Relaxed structures: BaCuO2

One point defect at a time was put into BaCuO2: O vacancy; Cu vacancy; Ba vacancy. The perfect cell has 32 atoms. Its lattice was held, and the atoms relaxed.

BaCuO2 (P4/mmm), relaxed in r2SCAN+D4:
{"group": "P4/mmm", "cell": {"a": 3.959, "c": 3.816}, "sites": [["Ba", "1a", 0, 0, 0], ["Cu", "1d", 0.5, 0.5, 0.5], ["O", "2e", 0, 0.5, 0.5]]}

A neutral O vacancy in BaCuO2 (P4/mmm), 32-atom cell, relaxed in r2SCAN:
{"group": "Immm", "cell": {"a": 7.934, "b": 7.934, "c": 15.323}, "sites": [["Ba", "8m", 0.2453, 0.5, 0.3706], ["Ba", "8m", 0.2488, 0, 0.3755], ["Cu", "4g", 0, 0.2583, 0], ["Cu", "4h", 0, 0.2548, 0.5], ["Cu", "8l", 0, 0.2492, 0.2493], ["O", "2b", 0, 0.5, 0.5], ["O", "2c", 0, 0, 0.5], ["O", "2d", 0, 0.5, 0], ["O", "4i", 0, 0, 0.2489], ["O", "4j", 0, 0.5, 0.251], ["O", "8k", 0.25, 0.25, 0.25], ["O", "8n", 0.2336, 0.2365, 0]]}

A neutral O vacancy in BaCuO2 (P4/mmm), 32-atom cell, relaxed in PBEsol:
{"group": "Immm", "cell": {"a": 7.88, "b": 7.88, "c": 15.166}, "sites": [["Ba", "8m", 0.2452, 0.5, 0.3705], ["Ba", "8m", 0.2487, 0, 0.3755], ["Cu", "4g", 0, 0.2579, 0], ["Cu", "4h", 0, 0.2543, 0.5], ["Cu", "8l", 0, 0.2491, 0.2493], ["O", "2b", 0, 0.5, 0.5], ["O", "2c", 0, 0, 0.5], ["O", "2d", 0, 0.5, 0], ["O", "4i", 0, 0, 0.2491], ["O", "4j", 0, 0.5, 0.251], ["O", "8k", 0.25, 0.25, 0.25], ["O", "8n", 0.2347, 0.2357, 0]]}

A neutral O vacancy in BaCuO2 (P4/mmm), 32-atom cell, relaxed in r2SCAN+D4:
{"group": "Immm", "cell": {"a": 7.917, "b": 7.917, "c": 15.263}, "sites": [["Ba", "8m", 0.2455, 0.5, 0.3707], ["Ba", "8m", 0.2489, 0, 0.3756], ["Cu", "4g", 0, 0.2577, 0], ["Cu", "4h", 0, 0.2547, 0.5], ["Cu", "8l", 0, 0.2492, 0.2494], ["O", "2b", 0, 0.5, 0.5], ["O", "2c", 0, 0, 0.5], ["O", "2d", 0, 0.5, 0], ["O", "4i", 0, 0, 0.2489], ["O", "4j", 0, 0.5, 0.2511], ["O", "8k", 0.25, 0.25, 0.25], ["O", "8n", 0.2344, 0.2366, 0]]}

A neutral Cu vacancy in BaCuO2 (P4/mmm), 32-atom cell, relaxed in r2SCAN:
{"group": "I4/mmm", "cell": {"a": 7.934, "c": 15.323}, "sites": [["Ba", "16m", 0.2429, 0.2429, 0.1223], ["Cu", "2b", 0, 0, 0.5], ["Cu", "4c", 0, 0.5, 0], ["Cu", "4d", 0, 0.5, 0.25], ["Cu", "4e", 0, 0, 0.2559], ["O", "8i", 0, 0.2749, 0], ["O", "8j", 0, 0.2505, 0.5], ["O", "16n", 0, 0.2497, 0.2536]]}

A neutral Cu vacancy in BaCuO2 (P4/mmm), 32-atom cell, relaxed in PBEsol:
{"group": "I4/mmm", "cell": {"a": 7.88, "c": 15.166}, "sites": [["Ba", "16m", 0.2434, 0.2434, 0.1227], ["Cu", "2b", 0, 0, 0.5], ["Cu", "4c", 0, 0.5, 0], ["Cu", "4d", 0, 0.5, 0.25], ["Cu", "4e", 0, 0, 0.2562], ["O", "8i", 0, 0.2735, 0], ["O", "8j", 0, 0.2496, 0.5], ["O", "16n", 0, 0.2497, 0.2537]]}

A neutral Cu vacancy in BaCuO2 (P4/mmm), 32-atom cell, relaxed in r2SCAN+D4:
{"group": "I4/mmm", "cell": {"a": 7.917, "c": 15.263}, "sites": [["Ba", "16m", 0.2427, 0.2427, 0.1222], ["Cu", "2b", 0, 0, 0.5], ["Cu", "4c", 0, 0.5, 0], ["Cu", "4d", 0, 0.5, 0.25], ["Cu", "4e", 0, 0, 0.2562], ["O", "8i", 0, 0.2743, 0], ["O", "8j", 0, 0.2506, 0.5], ["O", "16n", 0, 0.2497, 0.2538]]}

A neutral Ba vacancy in BaCuO2 (P4/mmm), 32-atom cell, relaxed in r2SCAN:
{"group": "I4/mmm", "cell": {"a": 7.934, "c": 15.323}, "sites": [["Ba", "2b", 0, 0, 0.5], ["Ba", "4c", 0, 0.5, 0], ["Ba", "4d", 0, 0.5, 0.25], ["Ba", "4e", 0, 0, 0.2484], ["Cu", "16m", 0.2437, 0.2437, 0.1225], ["O", "16n", 0, 0.2483, 0.3772], ["O", "16n", 0, 0.2577, 0.1312]]}

A neutral Ba vacancy in BaCuO2 (P4/mmm), 32-atom cell, relaxed in PBEsol:
{"group": "I4/mmm", "cell": {"a": 7.88, "c": 15.166}, "sites": [["Ba", "2b", 0, 0, 0.5], ["Ba", "4c", 0, 0.5, 0], ["Ba", "4d", 0, 0.5, 0.25], ["Ba", "4e", 0, 0, 0.2485], ["Cu", "16m", 0.2435, 0.2435, 0.1222], ["O", "16n", 0, 0.2473, 0.377], ["O", "16n", 0, 0.2595, 0.1314]]}

A neutral Ba vacancy in BaCuO2 (P4/mmm), 32-atom cell, relaxed in r2SCAN+D4:
{"group": "I4/mmm", "cell": {"a": 7.917, "c": 15.263}, "sites": [["Ba", "2b", 0, 0, 0.5], ["Ba", "4c", 0, 0.5, 0], ["Ba", "4d", 0, 0.5, 0.25], ["Ba", "4e", 0, 0, 0.2481], ["Cu", "16m", 0.2437, 0.2437, 0.1222], ["O", "16n", 0, 0.2483, 0.3771], ["O", "16n", 0, 0.2575, 0.1309]]}
